Crystal record: V4MnMo3 (Im-3m)

This crystal was built from VMo (Pm-3m) by replacing 25% of the Mo by Mn in an ordered pattern.

We optimised the atoms and lattice with plane-wave r2SCAN in VASP, keeping the symmetry. We then ran RPA@r2SCAN (VASP) on the result. For comparison we relaxed it with PBEsol (VASP).

Computing times, on virtual CPUs of a shared Intel Xeon server
Method | k-points | One run
r2SCAN (VASP) | 9×9×9 | not given
r2SCAN (GPAW) | 9×9×9 | 16 min on 8 CPUs
PBEsol (VASP) | 9×9×9 | not given
rMS-RPBEl (VASP) | 9×9×9 | not given
RPA@r2SCAN (VASP) | n/a | not given
One run is the wall time to compute the 8-atom cell from scratch, at fixed geometry with those k-points, plus any analysis of its bands, orbitals and charges, which differs between methods. The RPA's time for a cell covers about twenty starts of its program, on the primitive cell and several k-meshes, which count as one run.

The properties listed below are for a state with no moment on Mn. The formation energy's elemental references include antiferromagnetic fcc Mn. The RPA's numerical error is about 5 meV per atom in a crystal with a clear gap and 15 in one without, or at times three times that, so it doesn't resolve smaller differences. Its formation energies count from magnetic elements whose own energies can be 0.1 to 0.2 eV per atom off. The density of states is a broadened average over interpolated bands, and can be 20% or more from the value at the Fermi level itself.

Property | Method and value
Formation energy (eV/atom) | r2SCAN gives −0.090, PBEsol gives −0.140, RPA@r2SCAN gives −0.115
Volume per atom (Å³) | r2SCAN gives 13.72, PBEsol gives 13.42
Density of states within 0.4 eV of E_F (states/eV per atom) | r2SCAN gives 0.68, PBEsol gives 0.69

It has no band gap in r2SCAN, and the states at the Fermi level are mainly V d and Mo d.

At 0 K, the machine-learned potential PET-OMat-S finds no imaginary vibration in a supercell of 64 atoms. Its r2SCAN energy of mixing from VMo and VMn in the Pm-3m structure is +45 meV/atom. In RPA@r2SCAN (VASP), at the r2SCAN geometry, this crystal's energy of mixing from VMo and VMn in the Pm-3m structure is 32.2 meV/atom.

The crystal is cubic (Im-3m). Its primitive cell in extended XYZ format, in Å:
8
Lattice="3.0159 3.0159 3.0159 -3.0159 3.0159 -3.0159 -3.0159 3.0159 3.0159" pbc="T T T"
V 0 0 0
V -3.016 3.016 0
V 0 3.016 3.016
V 0 3.016 0
Mn 1.508 1.508 1.508
Mo -1.508 4.524 1.508
Mo -1.508 1.508 1.508
Mo -1.508 1.508 -1.508